Relaxed structures from a DFT study of P on O's site in GeO2 (P42/mnm)

They can include metastable forms and reference structures, such as a clean host or a free molecule. Learned potentials proposed many of the starting structures, and made any amorphous part.

A periodic cell (Ge32O63P, charge -1), relaxed in r2SCAN:
96
Lattice="0 8.8233 -5.7402 8.8233 0 -5.7402 -8.8233 0 -5.7402" pbc="T T T"
O 0.831 7.881 -15.726
Ge 0 4.445 -14.36
O -1.35 7.436 -14.345
O 0.953 3.753 -12.984
O -0.886 5.275 -12.916
Ge -2.202 6.604 -12.913
Ge 2.206 6.617 -12.925
O -3.531 7.953 -12.921
O 0.856 7.963 -12.915
O 5.287 7.964 -12.922
P 0.883 1.635 -11.491
O -1.438 3.134 -11.488
Ge 0.027 4.409 -11.488
O -3.088 5.763 -11.488
O 1.337 5.808 -11.488
O 5.738 5.762 -11.489
O -5.765 7.486 -11.489
O -1.348 7.469 -11.488
O 3.082 7.472 -11.489
Ge -4.382 8.814 -11.487
Ge -0.007 8.811 -11.488
Ge 4.411 8.822 -11.489
O -5.275 5.26 -10.062
O -0.885 5.274 -10.06
Ge -2.202 6.604 -10.062
Ge 2.207 6.618 -10.052
O -3.531 7.952 -10.055
O 0.856 7.963 -10.061
O 5.285 7.962 -10.055
O -1.01 0.741 -9.967
Ge -2.207 2.186 -10.047
Ge 2.295 2.205 -10.006
O -3.554 3.55 -10.048
O 5.318 3.589 -10.038
O 0.949 3.747 -9.991
O 3.559 5.277 -10.042
Ge -6.6 6.612 -10.047
Ge 6.59 6.588 -10.026
O -5.723 3.047 -8.652
Ge -0.014 0.005 -8.598
O -3.104 1.38 -8.6
O 5.718 1.382 -8.637
O -1.318 3.049 -8.626
O 3.1 3.047 -8.585
Ge -4.41 4.41 -8.623
Ge -0.001 4.445 -8.615
Ge 4.413 4.408 -8.615
O -7.467 5.786 -8.632
O -3.088 5.756 -8.631
O 1.358 5.784 -8.606
O 5.735 5.757 -8.603
O -1.349 7.436 -8.632
O -5.734 7.471 -8.614
O 3.088 7.472 -8.622
Ge -4.393 8.814 -8.613
Ge 4.432 8.813 -8.624
O 1.334 1.344 -8.548
O -5.231 0.822 -7.193
O -0.889 0.842 -7.164
O 3.555 0.846 -7.18
Ge -6.519 2.205 -7.229
Ge -2.201 2.213 -7.185
Ge 2.193 2.195 -7.167
Ge 6.616 2.186 -7.189
O 5.269 3.549 -7.188
O -3.508 3.587 -7.198
O 0.873 3.575 -7.177
O -5.266 5.275 -7.194
O -0.877 5.258 -7.18
O 3.548 5.259 -7.174
Ge -2.232 6.59 -7.209
Ge 2.222 6.611 -7.19
O 0.83 7.878 -7.25
O 1.331 1.345 -5.748
O -3.072 1.367 -5.747
O 5.739 1.352 -5.748
O -5.629 3.078 -5.747
O -1.332 3.061 -5.748
O 3.069 3.051 -5.748
Ge -4.395 4.422 -5.748
Ge 0.01 4.408 -5.748
Ge 4.424 4.395 -5.747
O 1.337 5.776 -5.747
O -1.38 7.388 -5.746
Ge -0.037 8.578 -5.747
O -5.234 0.821 -4.303
O -0.887 0.842 -4.332
O 3.555 0.845 -4.318
Ge -2.2 2.214 -4.311
Ge 2.193 2.194 -4.329
O 0.872 3.575 -4.319
O -0.878 5.257 -4.316
Ge -0.013 0.005 -2.897
O 1.336 1.342 -2.948
O -1.317 3.049 -2.869
O -1.013 0.739 -1.531

A periodic cell (Ge32O63P, charge +1), relaxed in r2SCAN:
96
Lattice="0 8.8233 -5.7402 8.8233 0 -5.7402 -8.8233 0 -5.7402" pbc="T T T"
O 0.693 7.774 -15.671
O 3.012 7.531 -14.361
Ge -4.371 8.816 -14.36
O -1.426 7.504 -14.329
Ge -0.006 8.817 -14.318
O 0.833 3.472 -12.9
O -0.815 5.282 -12.91
Ge -2.189 6.598 -12.901
Ge 2.214 6.618 -12.898
O -3.615 7.884 -12.885
O 0.824 7.913 -12.897
O 5.238 7.911 -12.917
O -1.37 3.078 -11.481
O 3.052 3.132 -11.481
Ge -4.417 4.428 -11.481
Ge 0.018 4.398 -11.481
O -3.014 5.705 -11.481
O 1.394 5.709 -11.481
O 7.353 7.428 -11.481
O -1.379 7.506 -11.481
O 3.046 7.506 -11.482
O -6.094 8.049 -11.479
Ge 8.561 8.714 -11.479
Ge 0.005 8.819 -11.481
Ge 4.415 8.821 -11.481
O -3.592 3.54 -10.052
O 0.832 3.471 -10.062
O -0.816 5.281 -10.052
O -5.244 5.38 -10.078
Ge -2.189 6.598 -10.06
Ge 2.215 6.618 -10.065
O -3.615 7.885 -10.076
O 0.824 7.914 -10.065
O -0.857 0.871 -10.02
Ge -2.216 2.217 -10.048
Ge 2.283 2.238 -9.972
O 5.255 3.528 -10.032
O 3.603 5.315 -10.039
Ge -6.702 6.593 -9.964
Ge 6.583 6.563 -10.013
O 5.238 7.911 -10.044
O -5.779 3.132 -8.66
O 1.403 5.661 -8.669
O -2.992 1.315 -8.62
O 1.398 1.306 -8.552
O -1.359 3.1 -8.624
O 3.043 3.132 -8.562
O 7.465 3.099 -8.597
Ge -4.412 4.43 -8.62
Ge 0.009 4.388 -8.622
Ge 4.412 4.429 -8.602
O -7.42 5.662 -8.554
O -3.039 5.708 -8.637
O 5.784 5.707 -8.584
O -1.425 7.503 -8.632
O 3.013 7.529 -8.602
Ge -4.371 8.816 -8.602
Ge -0.005 8.816 -8.643
Ge 2.121 6.59 -7.259
O 0.697 7.775 -7.29
O -0.82 0.892 -7.168
O 3.607 0.887 -7.173
O -5.031 0.991 -7.22
Ge -6.539 2.238 -7.25
Ge -2.173 2.237 -7.193
Ge 2.212 2.195 -7.152
Ge 6.609 2.216 -7.173
O -3.569 3.529 -7.19
O 0.851 3.548 -7.166
O 5.231 3.539 -7.17
O -5.221 5.315 -7.184
O -0.815 5.304 -7.186
Ge -2.24 6.564 -7.208
O 3.579 5.378 -7.145
Ge -4.237 0.1 -5.741
P -7.097 0.658 -5.741
O -2.927 1.346 -5.741
O 1.381 1.313 -5.741
O 5.801 1.305 -5.741
O -1.355 3.117 -5.741
O 3.044 3.102 -5.741
Ge -4.402 4.407 -5.741
Ge 0 4.415 -5.741
O -3.038 5.694 -5.741
O 1.416 5.793 -5.741
O -0.82 0.892 -4.313
O 3.606 0.886 -4.308
O -5.03 0.992 -4.262
Ge -2.173 2.237 -4.289
Ge 2.212 2.195 -4.33
O 0.851 3.548 -4.316
O -0.815 5.303 -4.296
O -2.991 1.315 -2.861
O 1.398 1.307 -2.929
Ge 0.009 4.389 -2.86
O -0.856 0.869 -1.46

A periodic cell (Ge32O63P, charge +3), relaxed in r2SCAN:
96
Lattice="0 8.8233 -5.7402 8.8233 0 -5.7402 -8.8233 0 -5.7402" pbc="T T T"
O 0.998 8.034 -15.847
O -1.296 7.458 -14.373
O 0.856 3.474 -12.905
O -0.83 5.252 -12.913
Ge -2.166 6.625 -12.909
Ge 2.205 6.618 -12.914
O -3.531 7.972 -12.921
O 0.874 7.974 -12.919
O 5.299 7.962 -12.921
O -1.333 3.03 -11.482
Ge -4.41 4.45 -11.481
Ge 0.026 4.404 -11.481
Ge 4.413 4.43 -11.481
O 1.357 5.747 -11.481
O -3.035 5.765 -11.481
O 7.411 7.424 -11.481
O -1.318 7.481 -11.481
O 3.062 7.462 -11.481
O -5.796 7.557 -11.481
Ge 4.386 8.764 -11.481
O 0.855 3.473 -10.058
O -3.58 3.576 -10.063
O 5.24 3.555 -10.061
Ge -2.165 6.625 -10.053
Ge -2.259 2.345 -9.959
Ge 2.304 2.261 -9.964
O -5.226 5.296 -10.044
O -0.83 5.252 -10.049
O 3.535 5.258 -10.05
Ge -6.552 6.562 -10.022
Ge 2.205 6.619 -10.048
Ge 6.598 6.555 -10.025
O -3.531 7.972 -10.041
O 0.874 7.974 -10.043
O 5.299 7.962 -10.042
O -0.988 0.962 -9.803
O -5.733 3.096 -8.66
O 7.438 3.157 -8.663
Ge -4.394 0.005 -8.617
Ge -0.001 0.02 -8.562
O 1.383 1.336 -8.613
O -3.128 1.422 -8.576
O 5.696 1.421 -8.646
O 3.089 3.095 -8.563
O -1.386 3.157 -8.56
Ge -4.395 4.438 -8.593
Ge 0.014 4.418 -8.6
Ge 4.427 4.437 -8.629
O -3.045 5.748 -8.634
O 5.778 5.748 -8.588
O -7.473 5.768 -8.615
O 1.352 5.767 -8.607
O -5.732 7.47 -8.596
O -1.295 7.459 -8.589
O 3.092 7.47 -8.626
Ge -6.518 2.264 -7.26
Ge 6.564 2.345 -7.263
O -5.271 0.861 -7.172
O -0.851 0.88 -7.156
O 3.602 0.88 -7.153
Ge -2.203 2.225 -7.156
O -3.584 3.555 -7.161
O 0.87 3.551 -7.178
O 5.243 3.576 -7.159
O -5.29 5.257 -7.173
O -0.825 5.298 -7.162
O 3.597 5.295 -7.178
Ge -2.225 6.555 -7.198
Ge 2.272 6.562 -7.2
Ge 2.22 2.21 -7.149
O 0.998 8.034 -7.115
Ge -4.342 0.021 -5.741
Ge 0.008 0.015 -5.741
P -7.674 0.118 -5.741
Ge 7.782 0.333 -5.741
O 5.976 1.219 -5.741
O 1.368 1.341 -5.741
O -3.058 1.365 -5.741
O -5.808 3.014 -5.741
O -1.351 3.092 -5.741
O 3.073 3.096 -5.741
Ge 0.018 4.416 -5.741
O -3.078 5.741 -5.742
O 1.394 5.767 -5.741
O -5.27 0.861 -4.309
O -0.851 0.88 -4.327
O 3.602 0.881 -4.33
Ge -2.203 2.225 -4.326
Ge 2.22 2.21 -4.335
O 0.87 3.552 -4.304
O -0.826 5.298 -4.321
Ge -4.393 0.005 -2.865
Ge 0 0.021 -2.921
O 1.383 1.337 -2.87
Ge 0.013 4.418 -2.883
O -0.987 0.963 -1.679

A periodic cell (Ge32O63P, atomic moments summing to 0.6 μB), relaxed in r2SCAN:
96
Lattice="0 8.8233 -5.7402 8.8233 0 -5.7402 -8.8233 0 -5.7402" pbc="T T T"
O 0.754 7.847 -15.724
O 3.044 7.507 -14.36
O -1.38 7.473 -14.343
Ge 0.004 8.821 -14.331
O 0.847 3.581 -12.925
O -0.858 5.284 -12.914
Ge -2.2 6.621 -12.905
Ge 2.212 6.624 -12.919
O -3.551 7.937 -12.912
O 0.845 7.945 -12.904
O 5.256 7.944 -12.918
O -1.329 3.054 -11.481
O 3.089 3.175 -11.481
Ge -4.415 4.427 -11.481
Ge 0 4.436 -11.481
Ge 4.426 4.431 -11.481
O -3.049 5.747 -11.481
O 1.367 5.754 -11.482
O 7.368 7.405 -11.481
O -5.805 7.54 -11.481
O -1.35 7.484 -11.481
O 3.06 7.489 -11.482
Ge 8.56 8.699 -11.481
Ge -0.008 8.82 -11.481
O -3.556 3.557 -10.058
O -5.258 5.304 -10.058
Ge -2.2 6.621 -10.057
O -3.552 7.937 -10.051
O 0.845 7.945 -10.059
O -0.927 0.826 -10.003
Ge -2.215 2.218 -10.043
Ge 2.26 2.327 -9.961
O 0.847 3.582 -10.037
O 5.273 3.559 -10.031
O -0.858 5.284 -10.048
O 3.582 5.308 -10.028
Ge -6.637 6.619 -10.039
Ge 2.212 6.624 -10.044
Ge 6.576 6.578 -10.013
O 5.256 7.944 -10.045
O -5.75 3.113 -8.673
Ge -4.392 -0.001 -8.614
O -3.052 1.355 -8.616
O -1.345 3.079 -8.616
O 7.478 3.078 -8.607
Ge -4.402 4.432 -8.624
Ge -0.005 4.426 -8.605
Ge 4.422 4.432 -8.598
Ge 8.818 4.426 -8.617
O -7.448 5.727 -8.599
O -3.061 5.739 -8.635
O 1.375 5.727 -8.623
O 5.762 5.739 -8.587
O -1.38 7.473 -8.62
O 3.044 7.507 -8.603
Ge 0.004 8.821 -8.631
O 1.358 1.349 -8.549
O 3.073 3.113 -8.55
Ge -6.563 2.327 -7.262
O -5.14 0.915 -7.205
O -0.859 0.862 -7.171
O 3.572 0.872 -7.171
Ge -2.2 2.216 -7.182
Ge 6.609 2.217 -7.179
O -3.55 3.559 -7.191
O 0.85 3.557 -7.171
O 5.267 3.557 -7.165
O -5.242 5.308 -7.194
O -0.863 5.282 -7.177
O 3.565 5.304 -7.164
Ge -2.247 6.578 -7.209
Ge 2.187 6.619 -7.184
O 0.755 7.848 -7.238
Ge 2.196 2.196 -7.148
Ge -4.355 0.019 -5.741
Ge 4.408 0.004 -5.741
P -7.298 1.015 -5.741
O -3.02 1.348 -5.741
O 1.344 1.332 -5.741
O 5.773 1.336 -5.741
O -1.351 3.084 -5.741
O 3.056 3.077 -5.741
Ge -0.001 4.414 -5.741
O -3.071 5.732 -5.741
O 1.355 5.751 -5.741
O -5.141 0.915 -4.278
O -0.859 0.862 -4.312
O 3.572 0.872 -4.312
Ge -2.2 2.217 -4.301
Ge 2.196 2.196 -4.334
O 0.85 3.557 -4.311
O -0.863 5.281 -4.305
Ge -4.392 -0.001 -2.868
O 1.358 1.349 -2.933
O -3.052 1.356 -2.867
O -0.928 0.826 -1.479

A periodic cell (Ge32O63P, charge +2, atomic moments summing to 0.7 μB), relaxed in r2SCAN:
96
Lattice="0 8.8233 -5.7402 8.8233 0 -5.7402 -8.8233 0 -5.7402" pbc="T T T"
O 1.029 8.095 -15.888
O 1.338 5.798 -14.367
O -1.268 7.431 -14.382
Ge -4.372 8.822 -14.357
O 0.858 3.499 -12.917
O -0.837 5.242 -12.911
Ge -2.156 6.609 -12.915
Ge 2.214 6.612 -12.917
O -3.481 7.964 -12.932
O 0.881 7.958 -12.91
O 5.321 7.96 -12.918
O -1.323 3.012 -11.481
Ge 0.038 4.397 -11.481
Ge -4.42 4.46 -11.481
O 1.361 5.746 -11.481
O -3.044 5.762 -11.481
O -5.709 7.502 -11.481
O -1.302 7.457 -11.481
O 3.078 7.451 -11.481
Ge -4.311 8.816 -11.481
Ge 4.398 8.761 -11.481
O -3.58 3.572 -10.067
O 5.259 3.559 -10.062
O -0.837 5.242 -10.052
O 0.883 7.959 -10.051
Ge 2.254 2.172 -9.991
Ge -2.255 2.342 -9.955
O 0.856 3.498 -10.044
O 3.534 5.249 -10.048
O -5.254 5.275 -10.034
Ge 6.605 6.544 -10.028
Ge -6.555 6.601 -10.038
Ge -2.156 6.609 -10.048
Ge 2.214 6.612 -10.045
O -3.482 7.964 -10.03
O 5.32 7.96 -10.044
O -1.018 0.927 -9.787
O 7.454 3.144 -8.661
Ge 0.02 0.003 -8.569
O -3.13 1.431 -8.577
O 5.693 1.433 -8.645
O -5.738 3.054 -8.629
O -1.371 3.146 -8.56
O 3.084 3.054 -8.594
Ge -8.797 4.419 -8.623
Ge -4.414 4.41 -8.59
Ge 0.027 4.42 -8.599
Ge 4.409 4.409 -8.631
O -3.051 5.738 -8.629
O 5.771 5.739 -8.593
O 1.34 5.797 -8.596
O -1.268 7.429 -8.581
O -5.716 7.466 -8.594
O 3.108 7.465 -8.628
Ge -4.372 8.822 -8.604
O 1.37 1.319 -8.549
Ge 6.569 2.342 -7.265
O -5.221 0.823 -7.176
O -0.86 0.853 -7.157
Ge -6.567 2.173 -7.232
Ge -2.192 2.217 -7.156
Ge 2.23 2.206 -7.152
O -3.564 3.558 -7.16
O 0.889 3.564 -7.175
O 5.244 3.572 -7.155
O -5.29 5.249 -7.174
O -0.829 5.282 -7.157
O 3.57 5.274 -7.188
Ge -2.218 6.544 -7.194
Ge 2.269 6.6 -7.184
O 3.618 0.87 -7.148
O 1.027 8.094 -7.076
Ge 0.011 0.009 -5.74
Ge 7.802 0.345 -5.741
P -7.67 0.364 -5.742
O 5.978 1.218 -5.74
O 1.371 1.341 -5.74
O -3.045 1.361 -5.741
O -5.798 3.001 -5.741
O -1.327 3.075 -5.741
O 3.085 3.083 -5.741
Ge -4.432 4.393 -5.741
Ge 0.032 4.416 -5.741
O -3.084 5.74 -5.741
O 1.386 5.785 -5.741
O -1.376 7.429 -5.74
O -5.221 0.822 -4.306
O -0.861 0.852 -4.324
O 3.617 0.869 -4.333
Ge -2.192 2.217 -4.326
Ge 2.231 2.206 -4.329
O 0.89 3.564 -4.307
O -0.83 5.281 -4.324
Ge 0.02 0.003 -2.912
O 1.369 1.321 -2.931
O -1.02 0.924 -1.694

A periodic cell (Ge32O63P, charge +5), relaxed in r2SCAN:
96
Lattice="0 8.8233 -5.7402 8.8233 0 -5.7402 -8.8233 0 -5.7402" pbc="T T T"
O 0.969 8.013 -15.901
O -1.305 7.47 -14.403
O 1.335 5.753 -14.334
O 0.87 7.989 -12.951
O 0.858 3.498 -12.891
O -0.839 5.267 -12.929
Ge -2.16 6.636 -12.909
Ge 2.183 6.625 -12.914
O -3.547 7.984 -12.91
O 5.412 8.053 -12.835
O -1.373 3.12 -11.481
Ge -4.387 4.437 -11.481
Ge 0.012 4.439 -11.481
Ge 4.411 4.42 -11.481
O -3.036 5.784 -11.481
O 1.337 5.771 -11.481
O 3.057 7.437 -11.481
O -1.32 7.498 -11.481
O -5.941 7.708 -11.482
P -7.292 8.749 -11.482
Ge 4.258 8.781 -11.481
O -0.913 0.922 -10.06
O 0.856 3.497 -10.072
O 5.257 3.556 -10.053
O 3.521 5.248 -10.054
O -5.219 5.31 -10.062
Ge -2.16 6.636 -10.054
O -3.548 7.984 -10.053
O 5.412 8.052 -10.127
Ge -2.213 2.393 -9.973
O -3.562 3.603 -10.041
O -0.839 5.267 -10.033
Ge -6.584 6.49 -9.977
Ge 6.626 6.481 -10.02
Ge 2.184 6.625 -10.049
O 0.87 7.989 -10.011
Ge 2.296 2.311 -9.943
O -5.725 3.099 -8.677
Ge -4.372 0.017 -8.618
Ge -0.021 0.037 -8.623
O -3.07 1.404 -8.609
O 1.355 1.356 -8.648
O 5.754 1.403 -8.613
O -1.325 3.112 -8.573
Ge -8.8 4.402 -8.609
Ge -4.397 4.446 -8.59
Ge 0.024 4.402 -8.614
Ge 4.426 4.446 -8.632
O -3.072 5.782 -8.632
O 1.337 5.751 -8.629
O 5.752 5.782 -8.59
O -5.721 7.458 -8.603
O -1.306 7.47 -8.56
O 3.102 7.459 -8.619
O 3.097 3.1 -8.545
Ge -6.528 2.31 -7.279
O 3.554 0.849 -7.185
O -5.278 0.877 -7.17
O -0.851 0.874 -7.188
Ge -2.178 2.231 -7.169
Ge 6.61 2.393 -7.249
O -3.566 3.557 -7.169
O 0.894 3.556 -7.182
O 5.262 3.602 -7.182
O -5.303 5.248 -7.169
O -0.819 5.248 -7.17
O 3.606 5.31 -7.16
Ge -2.197 6.481 -7.203
Ge 2.24 6.49 -7.246
Ge 2.205 2.21 -7.149
O 0.968 8.012 -7.062
Ge 0.012 0.009 -5.741
Ge -4.274 0.102 -5.741
Ge 7.142 0.147 -5.742
O 1.364 1.336 -5.741
O -3.025 1.398 -5.741
O 5.794 1.369 -5.741
O -5.82 2.993 -5.741
O -1.325 3.076 -5.741
O 3.102 3.063 -5.741
Ge 0.031 4.378 -5.741
O -3.083 5.737 -5.741
O 1.407 5.757 -5.741
O -1.262 7.296 -5.742
O 3.554 0.849 -4.298
O -5.278 0.878 -4.313
O -0.851 0.874 -4.295
Ge -2.178 2.231 -4.313
Ge 2.205 2.21 -4.333
O 0.894 3.556 -4.3
O -0.82 5.248 -4.312
Ge -4.372 0.017 -2.864
Ge -0.021 0.038 -2.86
O -1.325 3.111 -2.909
O 1.354 1.355 -2.834
O -0.912 0.922 -1.423

A periodic cell (Ge32O63P, charge +4, atomic moments summing to 0.7 μB), relaxed in r2SCAN:
96
Lattice="0 8.8233 -5.7402 8.8233 0 -5.7402 -8.8233 0 -5.7402" pbc="T T T"
O 0.954 7.985 -15.829
O -1.318 7.49 -14.375
O 1.347 5.736 -14.326
O 3.064 7.473 -14.345
O 0.837 3.469 -12.9
O -0.831 5.267 -12.917
Ge -2.17 6.631 -12.907
Ge 2.204 6.618 -12.903
O -3.579 7.959 -12.904
O 0.866 7.966 -12.917
O 5.295 7.951 -12.918
O 2.992 3.013 -11.481
O -1.365 3.067 -11.481
Ge -4.401 4.445 -11.481
Ge 0.011 4.419 -11.481
Ge 4.417 4.426 -11.481
O 1.359 5.74 -11.481
O -3.028 5.76 -11.481
O -1.337 7.504 -11.481
O 3.058 7.467 -11.481
O -5.972 7.701 -11.482
P -7.465 8.764 -11.482
Ge 4.383 8.758 -11.481
O 0.836 3.468 -10.063
O 5.232 3.543 -10.056
O -3.591 3.564 -10.06
O -5.211 5.328 -10.059
O 3.544 5.263 -10.051
Ge -2.17 6.631 -10.056
Ge 2.204 6.618 -10.059
O -3.579 7.959 -10.058
Ge -2.252 2.349 -9.97
O -0.831 5.268 -10.045
Ge -6.592 6.505 -9.984
Ge 6.598 6.548 -10.019
O 0.866 7.965 -10.046
O 5.295 7.951 -10.045
O -0.872 1.009 -9.869
Ge 2.3 2.304 -9.935
O -5.738 3.123 -8.678
O 7.43 3.157 -8.655
Ge 0.008 0.024 -8.557
Ge 4.423 0.001 -8.601
O 1.403 1.328 -8.611
O -3.082 1.383 -8.591
O 5.742 1.383 -8.632
O -1.393 3.157 -8.568
Ge -4.391 4.444 -8.596
Ge 0.001 4.408 -8.603
Ge 4.433 4.444 -8.626
O -3.044 5.75 -8.638
O 1.349 5.735 -8.637
O 5.78 5.75 -8.584
O -1.319 7.49 -8.587
O 3.064 7.473 -8.618
O 3.085 3.124 -8.544
Ge -6.524 2.303 -7.287
Ge 6.571 2.349 -7.252
O -5.279 0.883 -7.169
O -0.84 0.894 -7.162
O 3.615 0.887 -7.151
Ge -2.195 2.231 -7.163
O -3.591 3.543 -7.167
O 0.862 3.545 -7.179
O 5.232 3.564 -7.162
O -5.28 5.262 -7.172
O -0.818 5.304 -7.165
O 3.613 5.328 -7.163
Ge -2.226 6.547 -7.204
Ge 2.232 6.505 -7.238
Ge 2.223 2.211 -7.145
O 0.952 7.984 -7.134
Ge 0.008 0.019 -5.741
Ge -4.315 0.078 -5.742
Ge 7.763 0.304 -5.741
O 6 1.195 -5.741
O 1.378 1.335 -5.741
O -3.036 1.373 -5.741
O -1.357 3.099 -5.742
O 3.067 3.106 -5.741
Ge 0.007 4.401 -5.741
O -3.067 5.735 -5.741
O 1.405 5.748 -5.741
O -1.381 7.409 -5.741
O -5.28 0.883 -4.313
O -0.84 0.894 -4.32
O 3.615 0.887 -4.331
Ge -2.194 2.231 -4.319
Ge 2.223 2.211 -4.337
O 0.862 3.546 -4.303
O -0.819 5.303 -4.317
Ge 0.008 0.023 -2.925
Ge 4.423 0.001 -2.881
O 1.403 1.327 -2.871
Ge 0.001 4.408 -2.88
O -0.872 1.009 -1.613

A periodic cell (Ge32O63P, charge +2, atomic moments summing to 0.8 μB), relaxed in r2SCAN:
96
Lattice="0 8.8233 -5.7402 8.8233 0 -5.7402 -8.8233 0 -5.7402" pbc="T T T"
O 0.903 7.97 -15.821
O -1.344 7.5 -14.38
O 0.725 3.68 -12.924
O -0.92 5.319 -12.927
Ge -2.225 6.643 -12.93
Ge 2.139 6.644 -12.928
O 5.283 7.939 -12.916
O -3.565 7.972 -12.924
O 0.833 7.951 -12.934
O -1.35 3.045 -11.508
Ge -0.121 4.472 -11.457
O 1.342 5.718 -11.494
O -3.084 5.756 -11.504
O -5.775 7.434 -11.5
O 3.075 7.419 -11.51
O -1.374 7.482 -11.489
Ge -0.01 8.805 -11.499
Ge 4.409 8.798 -11.497
Ge -4.38 8.743 -11.436
O 3.273 3.173 -11.279
O -0.774 0.874 -10.116
Ge -2.184 2.164 -10.066
O -3.486 3.545 -10.091
O 0.814 3.542 -10.096
O -5.228 5.263 -10.06
Ge -6.6 6.574 -10.055
Ge -2.236 6.594 -10.079
Ge 2.219 6.572 -10.059
O 0.836 7.891 -10.084
O 5.264 7.938 -10.07
Ge 2.211 2.175 -10.009
O 5.388 3.584 -9.987
O -0.905 5.272 -10.016
O 3.636 5.314 -10.027
Ge 6.616 6.626 -10.034
O -3.555 7.913 -10.026
O -5.656 3.084 -8.738
Ge -4.284 4.412 -8.683
Ge -0.067 8.695 -8.664
Ge 0.011 0.008 -8.641
O -3.098 1.321 -8.619
O 1.348 1.321 -8.559
O -1.348 3.019 -8.622
O 3.07 3.041 -8.602
Ge 0.003 4.364 -8.615
Ge 4.421 4.391 -8.599
Ge 8.714 4.461 -8.648
O -7.505 5.742 -8.63
O 1.381 5.668 -8.646
O -3.077 5.766 -8.596
O 5.758 5.776 -8.611
O -5.742 7.408 -8.595
O -1.399 7.442 -8.642
O 3.041 7.454 -8.61
Ge -4.409 8.789 -8.592
Ge 4.416 8.753 -8.648
O -0.871 0.833 -7.191
O 3.552 0.829 -7.171
Ge -2.203 2.163 -7.183
Ge 2.216 2.184 -7.159
Ge 6.611 2.175 -7.185
O 0.859 3.513 -7.177
O 5.274 3.525 -7.18
O -3.524 3.555 -7.184
O -5.415 5.049 -7.191
O -0.856 5.237 -7.185
O 3.56 5.235 -7.179
Ge 2.203 6.518 -7.19
Ge -2.174 6.605 -7.188
O 0.756 7.745 -7.244
O -5.378 0.718 -7.122
Ge -6.37 3.316 -7.106
P -6.941 1.186 -6.965
Ge 0.01 4.354 -5.75
Ge 4.419 4.382 -5.759
O -3.05 5.794 -5.764
Ge -0.008 8.709 -5.794
O -3.101 1.332 -5.745
O 1.345 1.314 -5.721
O 5.768 1.31 -5.744
O -1.346 3.024 -5.746
O 3.068 3.039 -5.731
Ge -4.233 4.444 -5.661
O 1.359 5.688 -5.728
O -1.358 7.454 -5.741
O -0.889 5.258 -4.353
O -5.262 0.785 -4.296
O -0.846 0.834 -4.311
O 3.534 0.817 -4.3
Ge -2.191 2.168 -4.302
Ge 2.205 2.173 -4.314
O 0.839 3.498 -4.26
O -3.059 1.313 -2.877
O -1.331 3.029 -2.861
O 1.384 1.138 -2.812
O -0.851 0.802 -1.464
